Relaxed structures: V2CoNi2Si4

In V2CoNi2Si4, every Co atom was replaced by Ru or Ir. Each began in the structure of V2CoNi2Si4, and the atoms and the lattice relaxed within its symmetry.

V2CoNi2Si4 (P3m1), spin-polarized, relaxed in PBEsol (VASP):
{"group": "P3m1", "cell": {"a": 3.764, "c": 9.692}, "sites": [["Co", "1b", "1/3", "2/3", 0.3335], ["Ni", "1a", 0, 0, 0.0028], ["Ni", "1c", "2/3", "1/3", 0.6647], ["Si", "1a", 0, 0, 0.2479], ["Si", "1b", "1/3", "2/3", 0.0956], ["Si", "1c", "2/3", "1/3", 0.4153], ["Si", "1c", "2/3", "1/3", 0.914], ["V", "1a", 0, 0, 0.7532], ["V", "1b", "1/3", "2/3", 0.5732]]}

V2CoNi2Si4 (P3m1), spin-polarized, relaxed in LDA (GPAW):
{"group": "P3m1", "cell": {"a": 3.741, "c": 9.601}, "sites": [["Co", "1b", "1/3", "2/3", 0.334], ["Ni", "1a", 0, 0, 0.0021], ["Ni", "1c", "2/3", "1/3", 0.665], ["Si", "1a", 0, 0, 0.248], ["Si", "1b", "1/3", "2/3", 0.095], ["Si", "1c", "2/3", "1/3", 0.416], ["Si", "1c", "2/3", "1/3", 0.9137], ["V", "1a", 0, 0, 0.7524], ["V", "1b", "1/3", "2/3", 0.5739]]}

V2CoNi2Si4 (P3m1), spin-polarized, relaxed in OFR2 (VASP):
{"group": "P3m1", "cell": {"a": 3.771, "c": 9.684}, "sites": [["Co", "1b", "1/3", "2/3", 0.3334], ["Ni", "1a", 0, 0, 0.0029], ["Ni", "1c", "2/3", "1/3", 0.6645], ["Si", "1a", 0, 0, 0.2477], ["Si", "1b", "1/3", "2/3", 0.0958], ["Si", "1c", "2/3", "1/3", 0.4147], ["Si", "1c", "2/3", "1/3", 0.9146], ["V", "1a", 0, 0, 0.7528], ["V", "1b", "1/3", "2/3", 0.5736]]}

V2CoNi2Si4 (P3m1), spin-polarized, relaxed in SCAN (GPAW):
{"group": "P3m1", "cell": {"a": 3.767, "c": 9.716}, "sites": [["Co", "1b", "1/3", "2/3", 0.334], ["Ni", "1a", 0, 0, 0.003], ["Ni", "1c", "2/3", "1/3", 0.663], ["Si", "1a", 0, 0, 0.2469], ["Si", "1b", "1/3", "2/3", 0.0972], ["Si", "1c", "2/3", "1/3", 0.4157], ["Si", "1c", "2/3", "1/3", 0.9137], ["V", "1a", 0, 0, 0.7534], ["V", "1b", "1/3", "2/3", 0.573]]}

V2CoNi2Si4 (P3m1), spin-polarized, relaxed in SCAN+rVV10 (VASP):
{"group": "P3m1", "cell": {"a": 3.754, "c": 9.711}, "sites": [["Co", "1b", "1/3", "2/3", 0.3337], ["Ni", "1a", 0, 0, 0.0022], ["Ni", "1c", "2/3", "1/3", 0.6642], ["Si", "1a", 0, 0, 0.2465], ["Si", "1b", "1/3", "2/3", 0.0973], ["Si", "1c", "2/3", "1/3", 0.4163], ["Si", "1c", "2/3", "1/3", 0.9131], ["V", "1a", 0, 0, 0.7533], ["V", "1b", "1/3", "2/3", 0.5734]]}

V2RuNi2Si4 (P3m1), spin-polarized, unstable to distortion according to a learned potential, relaxed in LDA (GPAW):
{"group": "P3m1", "cell": {"a": 3.764, "c": 10.017}, "sites": [["Ni", "1a", 0, 0, 0.9939], ["Ni", "1c", "2/3", "1/3", 0.6768], ["Ru", "1b", "1/3", "2/3", 0.3317], ["Si", "1a", 0, 0, 0.2264], ["Si", "1b", "1/3", "2/3", 0.0846], ["Si", "1c", "2/3", "1/3", 0.4406], ["Si", "1c", "2/3", "1/3", 0.9108], ["V", "1a", 0, 0, 0.7544], ["V", "1b", "1/3", "2/3", 0.5807]]}

V2RuNi2Si4 (P3m1), spin-polarized, unstable to distortion according to a learned potential, relaxed in SCAN+rVV10 (VASP):
{"group": "P3m1", "cell": {"a": 3.791, "c": 10.052}, "sites": [["Ni", "1a", 0, 0, 0.9947], ["Ni", "1c", "2/3", "1/3", 0.6779], ["Ru", "1b", "1/3", "2/3", 0.3311], ["Si", "1a", 0, 0, 0.2272], ["Si", "1b", "1/3", "2/3", 0.0857], ["Si", "1c", "2/3", "1/3", 0.4358], ["Si", "1c", "2/3", "1/3", 0.9114], ["V", "1a", 0, 0, 0.755], ["V", "1b", "1/3", "2/3", 0.5812]]}

V2IrNi2Si4 (P3m1), spin-polarized, relaxed in LDA (GPAW):
{"group": "P3m1", "cell": {"a": 3.799, "c": 9.914}, "sites": [["Ir", "1b", "1/3", "2/3", 0.3327], ["Ni", "1a", 0, 0, 0.9949], ["Ni", "1c", "2/3", "1/3", 0.675], ["Si", "1a", 0, 0, 0.2282], ["Si", "1b", "1/3", "2/3", 0.0812], ["Si", "1c", "2/3", "1/3", 0.4402], ["Si", "1c", "2/3", "1/3", 0.9099], ["V", "1a", 0, 0, 0.7528], ["V", "1b", "1/3", "2/3", 0.5852]]}

V2IrNi2Si4 (P3m1), spin-polarized, relaxed in SCAN (GPAW):
{"group": "P3m1", "cell": {"a": 3.842, "c": 9.904}, "sites": [["Ir", "1b", "1/3", "2/3", 0.3331], ["Ni", "1a", 0, 0, 0.9963], ["Ni", "1c", "2/3", "1/3", 0.6731], ["Si", "1a", 0, 0, 0.2321], ["Si", "1b", "1/3", "2/3", 0.0828], ["Si", "1c", "2/3", "1/3", 0.4341], ["Si", "1c", "2/3", "1/3", 0.9106], ["V", "1a", 0, 0, 0.7525], ["V", "1b", "1/3", "2/3", 0.5855]]}

V2IrNi2Si4 (P3m1), spin-polarized, relaxed in SCAN+rVV10 (VASP):
{"group": "P3m1", "cell": {"a": 3.832, "c": 9.897}, "sites": [["Ir", "1b", "1/3", "2/3", 0.3334], ["Ni", "1a", 0, 0, 0.9966], ["Ni", "1c", "2/3", "1/3", 0.6718], ["Si", "1a", 0, 0, 0.232], ["Si", "1b", "1/3", "2/3", 0.0834], ["Si", "1c", "2/3", "1/3", 0.4345], ["Si", "1c", "2/3", "1/3", 0.9097], ["V", "1a", 0, 0, 0.7523], ["V", "1b", "1/3", "2/3", 0.5863]]}
